Computed properties of Cu3Au2Sn (C2/m)

This crystal was built from Cu5Sn (C2/m) by replacing 40% of the Cu by Au in an ordered pattern.

PBEsol: plane-wave DFT, gave the structure
PET-OMAD-S: machine-learned potential, relaxed for itself
r2SCAN: meta-GGA DFT, relaxed for itself

Computing times, on virtual CPUs of a shared AMD EPYC server
Method | k-points | One run
PBEsol | 12×12×8 | 1.9 min on 1 CPU
r2SCAN | 12×12×8 | 1.6 min on 1 CPU
PET-OMAD-S | n/a | under 1 s on 1 CPU
One run is the wall time to compute the 6-atom cell from scratch, at fixed geometry with those k-points, plus any analysis of its bands, orbitals and charges, which differs between methods.

The cell's proportions changed by 31% as it relaxed. PBEsol: This metal's shear constants change too much with the k-mesh or smearing to give. The density of states is a broadened average over interpolated bands, and can be 20% or more from the value at the Fermi level itself.

The crystal is monoclinic (C2/m). Its primitive cell in POSCAR format:
Cu3Au2Sn
1.0
4.4801 -1.7025 -0.1768
4.4801 1.7025 -0.1768
-1.9508 0 6.0571
Cu Au Sn
3 2 1
Direct
0 0 0
0.3403 0.3403 0.1345
0.6597 0.6597 0.8655
0.3275 0.3275 0.7076
0.6725 0.6725 0.2924
0 0 0.5

Method | Formation energy (eV/atom) | Volume per atom (Å³) | Bulk modulus (GPa) | Density of states within 0.4 eV of E_F (states/eV per atom)
PBEsol | −0.031 | 15.20 | 130 | 0.30
PET-OMAD-S | −0.028 | 15.23 | 115 | n/a
r2SCAN | 0.005 | 15.60 | 113 | 0.29

It has no band gap in PBEsol.

At 0 K, PBEsol finds no imaginary vibration at the zone centre, though PET-OMAD-S finds a vibration that is very soft or unstable.